Relaxed structures: Al2Se3

The amount of Sb in Al2Se3 was varied, by putting it in place of one Se atom (site 1 of 3) in cells of 30 and 10 atoms. In each cell the atoms and the lattice relaxed.

Al2Se3 (Cc), relaxed in r2SCAN+rVV10 (VASP):
{"group": "Cc", "cell": {"a": 11.696, "b": 6.718, "c": 7.358, "beta": 121.07}, "sites": [["Al", "4a", 0.2996, 0.4331, 0.8833], ["Al", "4a", 0.4582, 0.0964, 0.3715], ["Se", "4a", 0.0047, 0.0856, 0.0111], ["Se", "4a", 0.162, 0.4059, 0.4974], ["Se", "4a", 0.3256, 0.083, 0.9867]]}

Sb substituting for Se (site 1 of 3) in Al2Se3 (Cc), 5.56% Sb, spin-polarized, relaxed in PBEsol (VASP):
30
Lattice="-3.7299 -0.0284 6.2197 8.0232 0.0085 6.3367 5.9083 10.1274 0.0321" pbc="T T T"
Al 4.007 7.413 2.343
Al 2.105 3.826 2.423
Se 0.035 2.738 3.08
Se 5.908 6.082 3.083
Se 2.026 6.184 3.084
Se 7.896 9.636 3.1
Se 4.027 2.81 3.248
Se 4.05 9.564 3.214
Al 0.24 2.871 5.52
Al 2.161 6.07 5.504
Al 6.082 6.202 5.543
Al 8.123 9.466 5.543
Al 7.989 2.707 5.58
Al 12.018 9.704 5.616
Se 0.155 0.511 6.152
Se 4.094 0.756 6.24
Se 5.924 3.833 6.247
Se 11.891 7.33 6.25
Se 4.065 7.391 6.232
Se 9.936 3.991 6.321
Se 8.068 0.538 6.397
Se 2.141 3.913 6.367
Sb 8.339 7.043 6.458
Al 0.281 0.638 8.57
Al 4.265 0.492 8.668
Al 6.143 4.062 8.661
Al 4.19 7.252 8.673
Se 4.143 2.852 9.374
Se 8.126 9.485 9.377
Se 6.188 6.291 9.463

Sb substituting for Se (site 1 of 3) in Al2Se3 (Cc), 16.7% Sb, spin-polarized, relaxed in PBEsol (VASP):
10
Lattice="-0.0363 -6.8023 0.0432 5.987 3.4328 0.1545 -3.6626 -0.0611 6.0628" pbc="T T T"
Sb 0.217 -6.568 0.166
Al 2.105 -2.796 2.416
Al 4.081 0.754 2.424
Se 0.053 -3.978 2.97
Se 2.101 -0.46 3.165
Se 4.106 3 3.215
Al 0.288 -4.026 5.44
Al 2.318 -0.726 5.596
Se -1.712 -2.787 6.052
Se 0.193 0.406 6.097

Sb substituting for Se (site 1 of 3) in Al2Se3 (Cc), 16.7% Sb, spin-polarized, relaxed in r2SCAN+rVV10 (VASP) (doubtful):
10
Lattice="-0.0742 -6.8816 0.0553 6.0059 3.5053 0.0659 -3.7514 -0.0915 6.2279" pbc="T T T"
Sb 0.117 -6.466 0.281
Al 2.068 -2.907 2.419
Al 4.037 0.712 2.362
Se 0.004 -4.005 3.085
Se 2.122 -0.565 3.152
Se 4.01 2.881 3.241
Al 0.189 -4.007 5.547
Al 2.24 -0.665 5.582
Se -1.829 -2.838 6.229
Se 0.163 0.494 6.17
